Relaxed structures: WPt6Au

In WPt6Au, one Au atom in 4 was replaced by Cu, Ga or Pd. All runs used one cell of 32 atoms, in which the atoms and the lattice relaxed.

WPt6Au (P4/mmm), relaxed in r2SCAN:
{"group": "P4/mmm", "cell": {"a": 3.975, "c": 7.865}, "sites": [["Au", "1b", 0, 0, 0.5], ["Pt", "1c", 0.5, 0.5, 0], ["Pt", "1d", 0.5, 0.5, 0.5], ["Pt", "4i", 0, 0.5, 0.2368], ["W", "1a", 0, 0, 0]]}

WPt6Au (P4/mmm), relaxed in PBEsol:
{"group": "P4/mmm", "cell": {"a": 3.948, "c": 7.838}, "sites": [["Au", "1b", 0, 0, 0.5], ["Pt", "1c", 0.5, 0.5, 0], ["Pt", "1d", 0.5, 0.5, 0.5], ["Pt", "4i", 0, 0.5, 0.2381], ["W", "1a", 0, 0, 0]]}

WPt6Au (P4/mmm), relaxed in HSE06:
{"group": "P4/mmm", "cell": {"a": 3.975, "c": 7.803}, "sites": [["Au", "1b", 0, 0, 0.5], ["Pt", "1c", 0.5, 0.5, 0], ["Pt", "1d", 0.5, 0.5, 0.5], ["Pt", "4i", 0, 0.5, 0.236], ["W", "1a", 0, 0, 0]]}

Cu substituting for Au in WPt6Au (P4/mmm), 1 in 4, relaxed in r2SCAN:
{"group": "I4/mmm", "cell": {"a": 7.93, "c": 15.645}, "sites": [["Au", "2b", 0, 0, 0.5], ["Au", "4c", 0, 0.5, 0], ["Cu", "2a", 0, 0, 0], ["Pt", "8f", 0.25, 0.25, 0.25], ["Pt", "8h", 0.244, 0.244, 0], ["Pt", "16n", 0, 0.2463, 0.1299], ["Pt", "16n", 0, 0.2512, 0.3692], ["W", "4d", 0, 0.5, 0.25], ["W", "4e", 0, 0, 0.2504]]}

Cu substituting for Au in WPt6Au (P4/mmm), 1 in 4, relaxed in PBEsol:
{"group": "I4/mmm", "cell": {"a": 7.876, "c": 15.592}, "sites": [["Au", "2b", 0, 0, 0.5], ["Au", "4c", 0, 0.5, 0], ["Cu", "2a", 0, 0, 0], ["Pt", "8f", 0.25, 0.25, 0.25], ["Pt", "8h", 0.2445, 0.2445, 0], ["Pt", "16n", 0, 0.2465, 0.1293], ["Pt", "16n", 0, 0.2511, 0.3698], ["W", "4d", 0, 0.5, 0.25], ["W", "4e", 0, 0, 0.2504]]}

Cu substituting for Au in WPt6Au (P4/mmm), 1 in 4, relaxed in HSE06:
{"group": "I4/mmm", "cell": {"a": 7.935, "c": 15.505}, "sites": [["Au", "2b", 0, 0, 0.5], ["Au", "4c", 0, 0.5, 0], ["Cu", "2a", 0, 0, 0], ["Pt", "8f", 0.25, 0.25, 0.25], ["Pt", "8h", 0.2448, 0.2448, 0], ["Pt", "16n", 0, 0.2464, 0.1303], ["Pt", "16n", 0, 0.2512, 0.3688], ["W", "4d", 0, 0.5, 0.25], ["W", "4e", 0, 0, 0.2501]]}

Ga substituting for Au in WPt6Au (P4/mmm), 1 in 4, relaxed in r2SCAN:
{"group": "I4/mmm", "cell": {"a": 7.925, "c": 15.747}, "sites": [["Au", "2b", 0, 0, 0.5], ["Au", "4c", 0, 0.5, 0], ["Ga", "2a", 0, 0, 0], ["Pt", "8f", 0.25, 0.25, 0.25], ["Pt", "8h", 0.2398, 0.2398, 0], ["Pt", "16n", 0, 0.2471, 0.1315], ["Pt", "16n", 0, 0.2513, 0.3694], ["W", "4d", 0, 0.5, 0.25], ["W", "4e", 0, 0, 0.2528]]}

Ga substituting for Au in WPt6Au (P4/mmm), 1 in 4, relaxed in PBEsol:
{"group": "I4/mmm", "cell": {"a": 7.877, "c": 15.677}, "sites": [["Au", "2b", 0, 0, 0.5], ["Au", "4c", 0, 0.5, 0], ["Ga", "2a", 0, 0, 0], ["Pt", "8f", 0.25, 0.25, 0.25], ["Pt", "8h", 0.2415, 0.2415, 0], ["Pt", "16n", 0, 0.2473, 0.1308], ["Pt", "16n", 0, 0.2513, 0.3699], ["W", "4d", 0, 0.5, 0.25], ["W", "4e", 0, 0, 0.2524]]}

Ga substituting for Au in WPt6Au (P4/mmm), 1 in 4, relaxed in HSE06:
{"group": "I4/mmm", "cell": {"a": 7.923, "c": 15.634}, "sites": [["Au", "2b", 0, 0, 0.5], ["Au", "4c", 0, 0.5, 0], ["Ga", "2a", 0, 0, 0], ["Pt", "8f", 0.25, 0.25, 0.25], ["Pt", "8h", 0.2401, 0.2401, 0], ["Pt", "16n", 0, 0.247, 0.132], ["Pt", "16n", 0, 0.2515, 0.369], ["W", "4d", 0, 0.5, 0.25], ["W", "4e", 0, 0, 0.2531]]}

Pd substituting for Au in WPt6Au (P4/mmm), 1 in 4, relaxed in r2SCAN:
{"group": "I4/mmm", "cell": {"a": 7.934, "c": 15.711}, "sites": [["Au", "2b", 0, 0, 0.5], ["Au", "4c", 0, 0.5, 0], ["Pd", "2a", 0, 0, 0], ["Pt", "8f", 0.25, 0.25, 0.25], ["Pt", "8h", 0.247, 0.247, 0], ["Pt", "16n", 0, 0.2487, 0.1309], ["Pt", "16n", 0, 0.2501, 0.3688], ["W", "4d", 0, 0.5, 0.25], ["W", "4e", 0, 0, 0.2498]]}

Pd substituting for Au in WPt6Au (P4/mmm), 1 in 4, relaxed in PBEsol:
{"group": "I4/mmm", "cell": {"a": 7.879, "c": 15.66}, "sites": [["Au", "2b", 0, 0, 0.5], ["Au", "4c", 0, 0.5, 0], ["Pd", "2a", 0, 0, 0], ["Pt", "8f", 0.25, 0.25, 0.25], ["Pt", "8h", 0.2472, 0.2472, 0], ["Pt", "16n", 0, 0.2487, 0.1303], ["Pt", "16n", 0, 0.2501, 0.3694], ["W", "4d", 0, 0.5, 0.25], ["W", "4e", 0, 0, 0.2499]]}

Pd substituting for Au in WPt6Au (P4/mmm), 1 in 4, relaxed in HSE06:
{"group": "I4/mmm", "cell": {"a": 7.931, "c": 15.596}, "sites": [["Au", "2b", 0, 0, 0.5], ["Au", "4c", 0, 0.5, 0], ["Pd", "2a", 0, 0, 0], ["Pt", "8f", 0.25, 0.25, 0.25], ["Pt", "8h", 0.2464, 0.2464, 0], ["Pt", "16n", 0, 0.2489, 0.1315], ["Pt", "16n", 0, 0.2502, 0.3684], ["W", "4d", 0, 0.5, 0.25], ["W", "4e", 0, 0, 0.2498]]}
